Relaxed structures from a DFT study of Cu on Pb's site in Pb2ZrTiO6 (R3m)

They can include metastable forms and reference structures, such as a clean host or a free molecule. Learned potentials proposed many of the starting structures, and made any amorphous part.

A periodic cell (1 Cu, 78 O, 25 Pb, 13 Ti and 13 Zr atoms, charge +1), relaxed in r2SCAN:
130
Lattice="11.4679 -3.3105 4.7477 8.6009 1.6552 -9.4954 2.867 8.2762 9.4954" pbc="T T T"
O 9.962 2.413 -7.624
Ti 8.586 1.651 -6.225
O 10.062 0.827 -5.397
O 7.184 0.771 -5.307
O 15.771 0.817 -5.321
O 12.907 0.872 -5.279
O 8.651 3.309 -5.297
Pb 11.303 3.363 -4.865
Zr 11.545 -0.052 -4.01
Zr 17.206 0.004 -3.859
Zr 8.553 4.902 -3.823
O 12.949 -0.894 -2.859
O 18.724 -0.874 -2.852
O 15.66 -0.847 -2.869
O 17.195 1.759 -2.877
O 12.844 3.913 -2.891
O 10.211 4.234 -2.903
O 9.867 -0.612 -2.843
O 11.193 1.689 -2.848
O 5.672 1.763 -2.813
O 7.026 4.134 -2.796
Pb 11.315 6.699 -2.491
Pb 14.415 1.645 -2.441
Cu 9.787 0.964 -1.883
Ti 11.519 3.375 -1.552
Ti 14.342 -1.671 -1.491
Ti 5.786 3.274 -1.461
Ti 17.2 3.342 -1.497
O 8.629 0.102 -0.73
O 9.955 2.398 -0.728
O 2.835 -0.01 -0.567
O 14.328 -0.013 -0.553
O 12.851 2.438 -0.589
O 4.225 2.514 -0.585
O 15.751 2.48 -0.599
O 18.632 2.486 -0.561
O 17.197 4.971 -0.554
O 10.019 7.41 -0.598
O 12.916 7.413 -0.558
O 11.447 4.902 -0.524
O 7.016 2.577 -0.32
Pb 5.714 0.017 -0.039
Pb 17.133 -0.006 0.019
Pb 8.556 4.967 -0.034
Pb 14.314 5.036 -0.018
Pb 11.647 -0.125 0.058
Zr 8.597 1.661 0.846
Zr 2.859 1.675 0.872
Zr 14.319 1.696 0.863
Zr 11.43 6.626 0.863
Zr 17.171 6.625 0.895
O 7.153 0.683 1.844
O 10.134 0.74 1.841
O 4.416 0.788 1.847
O 15.823 0.804 1.847
O 11.522 -1.593 1.917
O 12.848 0.771 1.916
O 2.899 3.399 1.91
O 8.742 3.387 1.878
O 14.344 3.435 1.872
O 20.052 3.397 1.861
O 7.219 5.654 1.853
O 18.712 5.748 1.889
O 9.909 5.797 1.882
O 12.962 5.765 1.879
O 15.648 5.782 1.894
O 11.492 8.375 1.863
Pb 14.189 8.305 2.204
Pb 8.533 -1.609 2.297
Pb 14.36 -1.572 2.314
Pb 17.156 3.231 2.309
Pb 5.687 3.34 2.278
Pb 11.424 3.298 2.315
Pb 8.58 8.271 2.335
Ti 5.734 0 3.234
Ti 11.434 0.005 3.269
Ti 14.314 4.949 3.252
Ti 8.587 4.971 3.252
Ti 20.022 4.973 3.251
O 5.799 1.656 4.136
O 10.022 -0.85 4.177
O 12.862 -0.813 4.223
O 11.409 1.674 4.177
O 17.106 1.688 4.171
O 4.273 4.116 4.209
O 7.185 4.11 4.179
O 12.903 4.085 4.157
O 18.623 4.116 4.191
O 10.065 4.224 4.212
O 15.752 4.171 4.204
O 8.56 6.632 4.159
O 14.242 6.599 4.223
O 20.026 6.599 4.204
Pb 11.356 6.645 4.645
Pb 11.462 -3.253 4.718
Pb 14.346 1.639 4.687
Pb 8.571 1.671 4.707
Pb 5.741 6.632 4.727
Pb 17.274 6.573 4.711
Zr 5.7 3.275 5.601
Zr 11.47 3.318 5.628
Zr 17.178 3.296 5.626
Zr 8.628 8.305 5.679
O 7.258 2.433 6.608
O 9.967 2.441 6.642
O 12.975 2.41 6.622
O 15.669 2.438 6.647
O 5.81 5.014 6.625
O 11.665 5.113 6.617
O 17.244 5.06 6.636
O 10.041 7.213 6.594
O 4.354 7.311 6.613
O 7.071 7.391 6.608
Pb 8.397 5.003 7.005
Pb 11.423 0.044 7.073
Pb 14.34 4.912 7.07
Ti 14.303 1.647 7.999
Ti 11.422 6.529 7.957
Ti 5.684 6.638 7.989
O 12.884 0.814 8.925
O 14.304 3.313 8.919
O 7.173 5.809 8.922
O 18.666 5.821 8.936
O 12.932 5.852 8.923
O 10.083 5.837 8.992
O 15.796 5.77 8.957
Pb 11.397 3.244 9.478
Zr 14.305 4.946 10.379
O 12.823 4.04 11.382
O 8.61 6.717 11.387

A periodic cell (1 Cu, 78 O, 25 Pb, 13 Ti and 13 Zr atoms, charge -3), relaxed in r2SCAN:
130
Lattice="11.4679 -3.3105 4.7477 8.6009 1.6552 -9.4954 2.867 8.2762 9.4954" pbc="T T T"
O 9.958 2.391 -7.608
Ti 8.596 1.664 -6.231
O 10.016 0.781 -5.331
O 15.768 0.832 -5.283
O 7.131 0.875 -5.298
O 12.885 0.913 -5.252
O 8.669 3.316 -5.323
Pb 11.488 3.314 -4.76
Zr 17.167 -0.013 -3.864
Zr 8.552 4.876 -3.875
Zr 11.364 0.025 -3.842
O 5.108 2.01 -3.186
O 12.992 -0.797 -2.864
O 18.74 -0.834 -2.861
O 17.216 1.741 -2.86
O 7.042 4.084 -2.869
O 12.876 4.054 -2.903
O 15.71 -0.909 -2.833
O 11.473 1.779 -2.831
O 10.177 4.209 -2.82
Pb 14.193 1.743 -2.483
Pb 11.293 6.533 -2.473
Cu 7.373 1.205 -1.681
Ti 5.731 3.167 -1.646
Ti 14.29 -1.654 -1.508
Ti 11.374 3.289 -1.479
Ti 17.169 3.368 -1.505
O 2.95 0.025 -0.581
O 8.641 0.038 -0.597
O 4.302 2.503 -0.571
O 12.934 2.503 -0.604
O 15.779 2.508 -0.554
O 18.652 2.488 -0.563
O 11.6 5.003 -0.567
O 10.065 7.462 -0.588
O 14.43 -0.004 -0.52
O 17.252 4.965 -0.539
O 12.927 7.531 -0.511
O 10.145 2.58 -0.36
O 7.211 2.751 -0.302
Pb 16.967 0.13 -0.221
Pb 5.525 -0.115 -0.096
Pb 8.337 4.867 -0.148
Pb 11.334 -0.046 -0.048
Pb 14.245 4.998 -0.046
Zr 2.812 1.625 0.857
Zr 8.551 1.665 0.883
Zr 14.245 1.696 0.879
Zr 11.395 6.606 0.868
Zr 17.201 6.597 0.89
O 11.437 -1.577 1.904
O 7.116 0.722 1.902
O 12.816 0.743 1.886
O 10.124 0.756 1.867
O 4.414 0.874 1.915
O 15.845 1.065 1.937
O 2.953 3.374 1.88
O 20.092 3.368 1.886
O 14.25 3.485 1.855
O 7.274 5.75 1.896
O 15.678 5.761 1.866
O 18.772 5.783 1.889
O 13.017 5.887 1.903
O 11.419 8.383 1.877
O 10.018 5.717 1.968
O 8.739 3.355 2.055
Pb 14.254 -1.66 2.235
Pb 5.559 3.17 2.229
Pb 8.545 -1.639 2.302
Pb 17.099 3.129 2.284
Pb 11.24 3.31 2.26
Pb 14.255 8.153 2.303
Pb 8.524 8.258 2.358
Ti 5.7 -0.026 3.254
Ti 11.432 0.001 3.252
Ti 14.312 4.945 3.253
Ti 8.553 4.982 3.253
Ti 20.022 4.961 3.254
O 11.421 1.683 4.141
O 10.006 -0.798 4.189
O 12.868 -0.779 4.244
O 5.805 1.673 4.187
O 17.299 1.713 4.187
O 4.279 4.108 4.19
O 15.762 4.12 4.162
O 12.928 4.199 4.243
O 18.672 4.184 4.24
O 14.447 6.645 4.195
O 20.142 6.631 4.176
O 8.642 6.665 4.185
O 7.198 4.209 4.258
O 10.083 4.261 4.288
Pb 11.299 6.497 4.587
Pb 8.528 1.613 4.709
Pb 14.345 1.582 4.705
Pb 17.078 6.618 4.718
Pb 22.834 6.581 4.725
Pb 5.905 6.758 4.716
Zr 11.458 3.281 5.629
Zr 17.164 3.294 5.62
Zr 5.735 3.363 5.609
Zr 8.736 8.47 5.747
O 10.123 7.08 6.516
O 12.992 2.333 6.587
O 7.252 2.426 6.633
O 9.97 2.379 6.63
O 15.685 2.404 6.626
O 17.15 5.078 6.601
O 7.217 7.41 6.624
O 4.466 7.465 6.61
O 5.759 5.091 6.667
O 12.868 7.275 6.654
O 11.611 4.928 6.769
Pb 14.156 5.004 7.019
Pb 8.579 5.143 7.007
Pb 11.372 0.037 7.054
Ti 14.321 1.663 8.005
Ti 5.675 6.6 7.986
Ti 11.453 6.646 7.972
O 12.902 0.836 8.94
O 14.288 3.32 8.909
O 18.573 5.694 8.877
O 7.189 5.832 8.936
O 15.756 5.836 8.95
O 10.026 5.856 8.956
O 12.915 5.857 8.987
Pb 11.45 3.241 9.467
Zr 14.323 4.945 10.368
O 12.856 4.038 11.367
O 8.573 6.671 11.481

A periodic cell (1 Cu, 78 O, 25 Pb, 13 Ti and 13 Zr atoms, atomic moments summing to 0.9 μB), relaxed in r2SCAN:
130
Lattice="11.4679 -3.3105 4.7477 8.6009 1.6552 -9.4954 2.867 8.2762 9.4954" pbc="T T T"
O 9.948 2.412 -7.63
Ti 8.568 1.659 -6.232
O 10.029 0.822 -5.391
O 7.147 0.825 -5.3
O 15.733 0.821 -5.314
O 12.866 0.874 -5.322
O 8.653 3.329 -5.304
Pb 11.32 3.339 -4.817
Zr 11.494 -0.013 -3.963
Zr 17.182 0.015 -3.858
Zr 8.534 4.92 -3.833
O 15.653 -0.86 -2.864
O 12.949 -0.849 -2.869
O 11.246 1.752 -2.886
O 17.158 1.773 -2.876
O 12.825 3.986 -2.871
O 10.189 4.264 -2.893
O 18.717 -0.822 -2.848
O 5.604 1.774 -2.822
O 7.015 4.122 -2.813
Pb 11.325 6.629 -2.472
Pb 14.364 1.695 -2.436
Cu 9.712 1.005 -1.909
Ti 14.315 -1.65 -1.496
Ti 5.762 3.307 -1.474
Ti 11.467 3.371 -1.524
Ti 17.179 3.354 -1.5
O 9.951 2.492 -0.66
O 2.841 0.016 -0.577
O 8.565 0.048 -0.645
O 14.315 0.007 -0.555
O 4.194 2.544 -0.586
O 12.835 2.465 -0.585
O 15.722 2.497 -0.591
O 18.598 2.477 -0.561
O 9.988 7.423 -0.589
O 11.444 4.96 -0.548
O 17.17 4.968 -0.544
O 12.88 7.469 -0.545
O 6.978 2.532 -0.356
Pb 5.738 0.081 -0.053
Pb 11.593 -0.089 0.047
Pb 17.107 0.022 0.007
Pb 8.561 4.979 -0.028
Pb 14.315 5.038 -0.03
Zr 8.588 1.678 0.828
Zr 2.842 1.683 0.868
Zr 14.297 1.708 0.871
Zr 11.428 6.649 0.876
Zr 17.167 6.643 0.89
O 11.443 -1.565 1.903
O 7.119 0.721 1.865
O 4.4 0.824 1.85
O 10.109 0.79 1.851
O 12.814 0.78 1.904
O 15.805 0.831 1.853
O 2.836 3.42 1.898
O 8.626 3.411 1.88
O 20.026 3.41 1.865
O 14.299 3.451 1.872
O 7.218 5.735 1.863
O 9.907 5.771 1.875
O 12.949 5.786 1.88
O 15.635 5.783 1.881
O 18.69 5.761 1.888
O 11.404 8.401 1.87
Pb 8.542 -1.598 2.308
Pb 14.367 -1.59 2.311
Pb 5.711 3.33 2.294
Pb 11.407 3.325 2.321
Pb 17.155 3.296 2.32
Pb 8.563 8.272 2.329
Pb 14.282 8.319 2.252
Ti 5.723 0.022 3.229
Ti 14.292 4.975 3.248
Ti 11.422 0.022 3.267
Ti 8.569 4.986 3.254
Ti 20.022 4.986 3.251
O 5.77 1.675 4.147
O 9.981 -0.804 4.176
O 12.828 -0.813 4.22
O 11.416 1.687 4.178
O 17.124 1.701 4.176
O 4.247 4.129 4.201
O 12.861 4.143 4.161
O 7.139 4.157 4.183
O 10.012 4.189 4.201
O 15.729 4.17 4.186
O 18.594 4.154 4.184
O 14.273 6.632 4.197
O 20.035 6.623 4.196
O 8.555 6.65 4.161
Pb 11.458 -3.266 4.721
Pb 14.328 1.647 4.702
Pb 8.561 1.678 4.715
Pb 5.731 6.635 4.73
Pb 17.221 6.614 4.717
Pb 11.403 6.666 4.699
Zr 5.686 3.307 5.618
Zr 11.448 3.329 5.632
Zr 17.16 3.318 5.627
Zr 8.611 8.324 5.661
O 7.224 2.44 6.617
O 9.934 2.448 6.642
O 12.962 2.448 6.623
O 15.649 2.45 6.638
O 5.725 5.052 6.628
O 11.564 5.104 6.619
O 17.181 5.08 6.634
O 10.014 7.257 6.612
O 4.357 7.382 6.62
O 7.067 7.383 6.605
O 12.726 7.575 6.621
Pb 8.485 5.067 7.03
Pb 11.42 0.029 7.077
Pb 14.306 4.93 7.076
Ti 14.293 1.655 8.004
Ti 5.677 6.641 7.993
Ti 11.411 6.579 7.986
O 12.85 0.862 8.93
O 14.3 3.332 8.922
O 7.136 5.794 8.916
O 10.021 5.807 8.949
O 12.882 5.832 8.925
O 15.74 5.816 8.942
O 18.616 5.812 8.936
Pb 11.411 3.268 9.476
Zr 14.298 4.956 10.387
O 12.791 4.067 11.377
O 8.569 6.735 11.378

A periodic cell (1 Cu, 36 O, 11 Pb, 6 Ti and 6 Zr atoms, charge +1), relaxed in r2SCAN:
60
Lattice="5.7339 -6.621 -4.7477 -2.867 8.2762 -4.7477 5.7339 6.621 4.7477" pbc="T T T"
O 4.19 2.459 -7.427
Ti 2.848 1.68 -6.409
Pb 6.034 3.546 -5.466
O 5.502 -1.647 -5.227
O 1.312 5.641 -5.248
O 4.24 5.789 -5.241
O 7.089 5.774 -5.241
O 4.107 0.937 -4.959
O 2.827 3.134 -4.952
Pb 3.062 -1.705 -4.898
Pb 0.018 3.567 -4.907
Zr 5.783 -0.017 -3.913
Zr 8.591 5.019 -3.876
Zr 2.852 5.062 -3.918
Cu 4.014 2.353 -3.77
O 4.201 -0.999 -2.788
O 7.133 -0.944 -2.762
O 5.447 1.718 -2.785
O 4.163 3.903 -2.777
O 1.189 4.204 -2.792
O 2.731 6.692 -2.766
O 4.125 9.068 -2.833
O 7.013 4.155 -2.747
O 8.546 6.679 -2.684
O 1.328 9.022 -2.727
Pb 6.002 -3.185 -2.613
Pb 0.202 6.833 -2.629
O 7.166 9.132 -2.634
Pb 8.791 1.848 -2.542
Pb 5.906 6.602 -2.46
Ti 2.931 -1.602 -1.563
Ti 0.058 3.388 -1.558
Ti 8.639 -1.562 -1.518
Ti 5.755 3.329 -1.506
Ti 2.904 8.301 -1.5
O 7.058 7.392 -0.552
O 8.507 -0.025 -0.461
Pb 0.269 0.171 -0.524
O 7.049 2.387 -0.541
O 9.879 2.574 -0.491
O 5.552 4.979 -0.535
O 1.366 7.412 -0.511
O 2.724 9.894 -0.481
O 4.292 12.272 -0.49
O 2.727 -0.129 -0.364
O 1.238 2.485 -0.37
O 4.358 2.542 -0.359
O 4.175 7.416 -0.449
Pb 5.894 0.184 -0.156
Pb 3.09 5.081 -0.162
Zr 2.912 1.714 0.689
Zr 8.658 1.66 0.881
Zr 5.812 6.715 0.854
O 8.393 3.396 1.911
O 4.143 5.723 1.907
O 4.233 10.59 1.934
O 2.731 3.298 2.037
O 7.054 5.716 2.122
O 5.573 8.271 2.13
Pb 5.946 3.445 2.188

A periodic cell (1 Cu, 36 O, 11 Pb, 6 Ti and 6 Zr atoms, charge -3), relaxed in r2SCAN:
60
Lattice="5.7339 -6.621 -4.7477 -2.867 8.2762 -4.7477 5.7339 6.621 4.7477" pbc="T T T"
O 2.991 0.157 -7.611
O 4.252 2.514 -7.607
Ti 2.829 1.672 -6.083
O 3.123 3.515 -5.435
O 5.574 -1.613 -5.255
O 4.421 0.899 -5.336
O 7.171 5.846 -5.31
O 4.305 5.95 -5.263
O 1.358 5.738 -5.237
Pb 3.009 -1.798 -4.835
Pb 5.664 3.284 -4.798
Pb 2.94 8.199 -4.731
Zr 2.808 4.892 -3.853
Zr 8.535 5.045 -3.874
Zr 5.726 0.019 -3.823
Cu 2.507 1.805 -3.461
O 5.803 1.811 -2.886
O 4.399 4.141 -2.873
O 2.86 6.689 -2.891
O 4.223 -0.893 -2.788
O 7.286 -0.803 -2.848
O 1.267 4.158 -2.772
O 7.085 4.206 -2.774
O 1.497 9.034 -2.824
O 4.232 9.012 -2.837
O 7.291 9.153 -2.777
Pb 5.974 -3.407 -2.569
Pb 5.623 6.498 -2.498
Pb -0.034 6.706 -2.455
Pb 8.706 1.709 -2.448
Ti 2.936 -1.593 -1.502
Ti 8.598 -1.612 -1.51
Ti 0.043 3.334 -1.479
Ti 5.716 3.285 -1.479
Ti 2.836 8.325 -1.475
O 7.047 7.204 -0.852
O 8.637 0.066 -0.571
O 4.311 12.316 -0.561
O 4.342 2.515 -0.481
O 7.141 2.525 -0.506
O 9.92 2.624 -0.509
O 5.619 4.958 -0.523
O 1.449 7.409 -0.546
O 4.262 7.401 -0.54
O 2.793 -0.098 -0.41
O 1.285 2.505 -0.407
O 2.887 9.865 -0.447
Pb 3.09 5.158 -0.058
Pb 5.534 10.175 -0.077
Pb 0.142 0.08 0.05
Zr 2.941 1.692 0.773
Zr 8.628 1.643 0.916
Zr 5.946 6.808 0.864
O 4.298 5.742 1.843
O 2.795 3.405 1.938
O 8.549 3.399 1.901
O 4.326 10.777 1.883
O 7.146 5.631 1.966
O 5.491 8.422 2
Pb 5.803 3.634 2.188

A periodic cell (1 Cu, 36 O, 11 Pb, 6 Ti and 6 Zr atoms, atomic moments summing to 1 μB), relaxed in r2SCAN:
60
Lattice="5.7339 -6.621 -4.7477 -2.867 8.2762 -4.7477 5.7339 6.621 4.7477" pbc="T T T"
O 4.327 2.341 -7.501
Ti 2.898 1.69 -6.428
O 5.843 -1.714 -5.254
O 4.411 0.764 -5.297
O 4.343 5.647 -5.287
O 1.464 5.745 -5.234
O 7.14 5.703 -5.238
O 2.922 3.132 -5.059
O 1.62 0.8 -5.036
Pb 5.679 3.47 -4.87
Zr 5.654 0.084 -3.865
Zr 2.838 4.961 -3.905
Zr 8.608 5.053 -3.898
Cu 1.759 2.245 -3.744
O 7.221 -1.012 -2.858
O 4.286 -0.995 -2.795
O 5.837 1.737 -2.772
O 7.247 3.977 -2.838
O 4.549 4.22 -2.833
O 3.021 6.68 -2.844
O 1.509 8.928 -2.816
O 7.291 9.025 -2.774
O 4.28 9.05 -2.805
O 0.237 1.582 -2.692
O 1.522 3.912 -2.725
Pb 5.602 -3.093 -2.56
Pb 8.477 1.919 -2.583
Pb 5.52 6.603 -2.551
O 8.634 6.589 -2.61
Pb -0.053 6.855 -2.529
Ti 2.838 -1.54 -1.58
Ti -0.028 3.388 -1.559
Ti 8.558 -1.644 -1.504
Ti 5.686 3.288 -1.525
Ti 2.837 8.28 -1.483
O 10.119 2.346 -0.566
O 5.921 4.975 -0.552
Pb 5.471 10.229 -0.636
O 8.508 -0.124 -0.45
Pb 0.126 0.348 -0.468
O 7.243 2.489 -0.545
O 1.54 7.34 -0.481
O 4.351 7.412 -0.544
O 2.941 9.865 -0.5
O 4.373 12.308 -0.507
O 2.825 -0.095 -0.439
O 4.462 2.492 -0.384
O 1.333 2.455 -0.317
Pb 8.445 5.196 -0.281
Pb 2.614 4.981 -0.131
Pb 5.734 0.057 -0.041
Zr 2.881 1.711 0.763
Zr 8.619 1.66 0.776
Zr 5.654 6.577 0.818
O 7.208 5.566 1.93
O 4.392 10.617 1.941
O 2.996 3.33 1.952
O 4.288 5.675 1.994
O 8.712 3.226 2.064
Pb 5.533 3.46 2.192

A periodic cell (1 Cu, 36 O, 11 Pb, 6 Ti and 6 Zr atoms, net moment 1 μB), relaxed in HSE06:
60
Lattice="5.7339 -6.621 -4.7477 -2.867 8.2762 -4.7477 5.7339 6.621 4.7477" pbc="T T T"
O 4.32 2.357 -7.657
Ti 2.816 1.621 -6.238
O 4.295 0.822 -5.377
O 5.61 -1.665 -5.284
O 2.978 3.318 -5.335
O 1.418 5.784 -5.31
O 4.323 5.82 -5.327
O 7.161 5.779 -5.347
Pb 2.935 -1.61 -4.783
Pb 5.539 3.31 -4.8
Pb 3.049 8.164 -4.686
Zr 5.82 -0.032 -3.972
Zr 8.501 4.996 -3.88
Zr 2.777 4.873 -3.842
O 7.264 -0.881 -2.892
O 4.18 -0.73 -2.872
O 5.549 1.716 -2.89
O 4.437 4.213 -2.914
O 2.961 6.674 -2.896
O 8.617 6.721 -2.865
O 1.568 9.038 -2.891
O 7.344 9.143 -2.89
O 7.1 3.997 -2.839
O 1.293 4.093 -2.796
O 4.306 8.993 -2.848
Pb 5.481 6.587 -2.469
Pb -0.173 6.699 -2.512
Pb 5.775 -3.361 -2.438
Pb 8.71 1.796 -2.447
Cu 4.014 0.979 -1.928
Ti 2.849 -1.716 -1.501
Ti 8.581 -1.629 -1.499
Ti 0.073 3.294 -1.466
Ti 5.776 3.345 -1.502
Ti 2.824 8.342 -1.494
O 2.89 0.017 -0.65
O 4.251 2.454 -0.672
O 9.95 2.509 -0.603
O 5.663 4.927 -0.556
O 4.267 7.398 -0.567
O 1.434 7.457 -0.581
O 8.601 -0.021 -0.548
O 7.106 2.483 -0.528
O 7.192 7.464 -0.536
O 2.933 9.892 -0.538
O 4.332 12.411 -0.549
O 1.245 2.479 -0.383
Pb 0.058 0.117 -0.034
Pb 2.983 5.014 -0.038
Pb 5.564 9.964 0.006
Zr 2.914 1.672 0.822
Zr 8.633 1.681 0.873
Zr 5.797 6.683 0.889
O 4.264 5.688 1.847
O 4.309 10.728 1.832
O 2.903 3.385 1.857
O 8.705 3.439 1.868
O 7.169 5.615 1.873
O 5.593 8.383 1.906
Pb 5.668 3.53 2.247

A periodic cell (1 Cu, 36 O, 11 Pb, 6 Ti and 6 Zr atoms, charge -1), relaxed in HSE06:
60
Lattice="5.7339 -6.621 -4.7477 -2.867 8.2762 -4.7477 5.7339 6.621 4.7477" pbc="T T T"
O 4.308 2.345 -7.66
Ti 2.828 1.643 -6.224
O 5.71 -1.639 -5.361
O 4.271 0.782 -5.352
O 2.98 3.318 -5.336
O 1.384 5.748 -5.299
O 7.125 5.768 -5.333
O 4.278 5.868 -5.314
Pb 2.932 -1.702 -4.794
Pb 5.631 3.3 -4.754
Pb 2.981 8.163 -4.719
Zr 5.735 -0.027 -3.91
Zr 2.81 4.876 -3.855
Zr 8.533 4.996 -3.89
O 4.278 -1.081 -2.94
O 7.247 -0.866 -2.901
O 5.541 1.734 -2.878
O 1.312 4.042 -2.852
O 7.109 3.991 -2.893
O 4.441 4.219 -2.885
O 2.863 6.668 -2.891
O 8.573 6.716 -2.867
O 1.542 9.047 -2.896
O 4.268 8.96 -2.897
O 7.318 9.11 -2.889
Pb 5.827 -3.278 -2.456
Pb -0.087 6.684 -2.458
Pb 8.697 1.782 -2.431
Pb 5.567 6.6 -2.443
Cu 3.893 1.147 -1.934
Ti 2.877 -1.67 -1.51
Ti 8.607 -1.648 -1.504
Ti 0.092 3.297 -1.488
Ti 5.738 3.353 -1.466
Ti 2.823 8.31 -1.492
O 2.901 0.006 -0.634
O 8.624 -0.001 -0.601
O 7.112 2.48 -0.563
O 9.949 2.564 -0.58
O 5.785 5.016 -0.605
O 4.257 7.405 -0.578
O 1.404 7.495 -0.569
O 2.932 9.917 -0.593
O 4.289 12.459 -0.57
O 7.157 7.526 -0.549
O 1.284 2.487 -0.421
O 4.313 2.696 -0.435
Pb 0.083 0.066 -0.002
Pb 2.943 4.993 -0.018
Pb 5.625 9.96 -0.003
Zr 2.914 1.68 0.827
Zr 8.634 1.644 0.869
Zr 5.805 6.664 0.892
O 4.268 5.657 1.825
O 4.332 10.737 1.814
O 2.768 3.378 1.903
O 8.491 3.351 1.898
O 7.228 5.674 1.856
O 5.571 8.374 1.904
Pb 5.799 3.436 2.258

A periodic cell (1 Cu, 36 O, 11 Pb, 6 Ti and 6 Zr atoms, charge -3), relaxed in HSE06:
60
Lattice="5.7339 -6.621 -4.7477 -2.867 8.2762 -4.7477 5.7339 6.621 4.7477" pbc="T T T"
O 1.594 2.528 -7.57
O 4.302 2.487 -7.57
Ti 2.879 1.636 -6.264
O 5.92 -1.534 -5.3
O 4.399 0.928 -5.262
O 3.03 3.366 -5.323
O 1.486 5.83 -5.277
O 7.235 5.856 -5.295
O 4.395 5.887 -5.23
Pb 5.64 3.186 -4.777
Pb 2.775 8.172 -4.711
Zr 5.664 -0.023 -3.858
Zr 2.832 4.872 -3.899
Zr 8.578 5.015 -3.898
O 7.357 -0.822 -2.868
O 7.208 4.069 -2.872
O -1.26 4.36 -2.863
O 2.902 6.678 -2.868
O 4.295 9.018 -2.893
O 3.072 -3.286 -2.842
O 4.333 -0.943 -2.805
O 5.803 1.779 -2.813
O 1.397 4.056 -2.85
O 4.473 4.187 -2.824
O 1.593 9.07 -2.842
O 8.682 6.715 -2.726
Pb 5.52 -3.459 -2.576
Pb 8.472 1.611 -2.566
Pb -0.129 6.415 -2.459
Pb 5.566 6.531 -2.414
Cu 1.731 1.187 -1.734
Ti 0.065 3.11 -1.676
Ti 8.538 -1.692 -1.517
Ti 2.899 -1.615 -1.543
Ti 5.679 3.293 -1.493
Ti 2.861 8.299 -1.473
O 4.368 7.439 -0.659
O 2.967 0.029 -0.571
O 8.735 0.033 -0.585
O 5.937 5.034 -0.589
O 4.385 12.486 -0.571
O 10.202 2.441 -0.546
O 7.287 2.603 -0.526
O 7.257 7.558 -0.492
O 3.049 9.94 -0.512
O 4.493 2.605 -0.376
O 1.557 7.589 -0.429
O 1.579 2.771 -0.318
Pb 11.237 -0.033 -0.204
Pb 2.619 4.878 -0.153
Pb 8.397 4.854 -0.196
Pb 5.505 10.001 -0.243
Zr 8.582 1.631 0.83
Zr 2.869 1.653 0.893
Zr 5.851 6.794 0.949
O 5.14 8.621 1.538
O 7.342 5.527 1.764
O 3.043 3.432 1.977
O 4.481 5.773 1.977
Pb 5.579 3.57 2.165

A periodic cell (1 Cu, 36 O, 11 Pb, 6 Ti and 6 Zr atoms, net moment 1 μB), relaxed in DD-RSH-CAM:
60
Lattice="5.7339 -6.621 -4.7477 -2.867 8.2762 -4.7477 5.7339 6.621 4.7477" pbc="T T T"
O 4.313 2.368 -7.675
Pb 2.906 4.92 -7.145
Ti 2.808 1.617 -6.239
O 4.299 0.829 -5.393
O 7.169 5.795 -5.357
O 5.623 -1.662 -5.301
O 2.966 3.317 -5.345
O 1.42 5.775 -5.327
O 4.331 5.81 -5.349
Pb 5.532 3.29 -4.769
Pb 2.93 -1.602 -4.748
Pb 3.047 8.158 -4.657
Zr 5.836 -0.045 -3.98
Zr 8.488 5 -3.874
Zr 2.768 4.865 -3.837
O 7.276 -0.892 -2.903
O 4.186 -0.723 -2.887
O 5.549 1.705 -2.898
O 7.071 4.011 -2.859
O 4.413 4.191 -2.918
O 2.968 6.665 -2.907
O 8.62 6.725 -2.867
O 1.558 9.017 -2.889
O 4.287 9.003 -2.867
O 7.329 9.13 -2.885
O 1.274 4.091 -2.814
Pb -0.183 6.71 -2.497
Pb 8.713 1.801 -2.412
Pb 5.468 6.584 -2.443
Cu 4.024 0.972 -1.918
Ti 2.845 -1.714 -1.498
Ti 8.584 -1.622 -1.5
Ti 0.084 3.29 -1.465
Ti 5.777 3.346 -1.502
Ti 2.819 8.35 -1.489
O 4.281 2.441 -0.659
O 2.903 0.002 -0.646
O 8.595 -0.017 -0.56
O 7.128 2.503 -0.556
O 9.972 2.495 -0.597
O 5.658 4.93 -0.568
O 4.276 7.419 -0.577
O 1.438 7.455 -0.585
O 2.916 9.9 -0.553
O 4.327 12.418 -0.559
O 7.198 7.457 -0.537
O 1.274 2.493 -0.41
Pb 0.06 0.124 -0.007
Pb 2.996 4.993 -0.008
Pb 5.545 9.968 0.025
Zr 2.92 1.671 0.823
Zr 8.633 1.684 0.88
Zr 5.798 6.688 0.896
O 2.932 3.389 1.838
O 4.269 5.7 1.843
O 4.285 10.719 1.822
O 8.689 3.441 1.864
O 7.177 5.628 1.868
O 5.599 8.39 1.901
Pb 5.663 3.535 2.276

A periodic cell (36 O, 12 Pb, 6 Ti and 6 Zr atoms), relaxed in DD-RSH-CAM:
60
Lattice="5.7339 -6.621 -4.7477 -2.867 8.2762 -4.7477 5.7339 6.621 4.7477" pbc="T T T"
O 4.198 2.425 -7.64
Ti 2.859 1.642 -6.242
O 5.741 -1.652 -5.354
O 4.279 0.823 -5.336
O 2.859 3.301 -5.343
O 1.415 5.789 -5.345
O 4.303 5.797 -5.34
O 7.148 5.782 -5.342
Pb 2.845 -1.62 -4.732
Pb -0.02 3.334 -4.733
Pb 5.73 3.325 -4.736
Pb 2.838 8.272 -4.733
Pb 8.536 8.293 -4.734
Zr 5.737 0 -3.866
Zr 2.862 4.959 -3.873
Zr 8.584 4.992 -3.89
O 4.219 -0.856 -2.899
O 7.261 -0.898 -2.886
O 5.726 1.747 -2.898
O 7.115 4.041 -2.899
O 1.329 4.109 -2.9
O 4.395 4.094 -2.886
O 2.848 6.71 -2.901
O 8.566 6.724 -2.896
O 4.222 9.018 -2.887
O 1.517 9.057 -2.893
O 7.228 9.075 -2.9
Pb 5.651 -3.328 -2.395
Pb 2.867 1.595 -2.404
Pb 8.557 1.808 -2.414
Pb 0.023 6.599 -2.4
Pb 5.686 6.682 -2.396
Ti 2.826 -1.682 -1.498
Ti 8.546 -1.61 -1.491
Ti -0.004 3.304 -1.491
Ti 5.705 3.331 -1.495
Ti 2.852 8.301 -1.49
O 2.874 0.001 -0.607
O 8.596 -0.02 -0.567
O 1.426 2.496 -0.582
O 4.316 2.487 -0.595
O 7.167 2.49 -0.594
O 10.043 2.487 -0.587
O 5.731 4.957 -0.59
O 4.288 7.449 -0.587
O 1.429 7.451 -0.601
O 7.17 7.451 -0.587
O 2.844 9.911 -0.585
O 4.312 12.425 -0.571
Pb 2.858 4.942 0.019
Zr 2.833 1.626 0.871
Zr 8.557 1.673 0.881
Zr 5.713 6.638 0.884
O 2.918 3.386 1.841
O 8.627 3.42 1.862
O 4.243 5.691 1.86
O 7.25 5.749 1.853
O 5.742 8.38 1.861
O 4.347 10.691 1.851
Pb 5.544 3.378 2.307
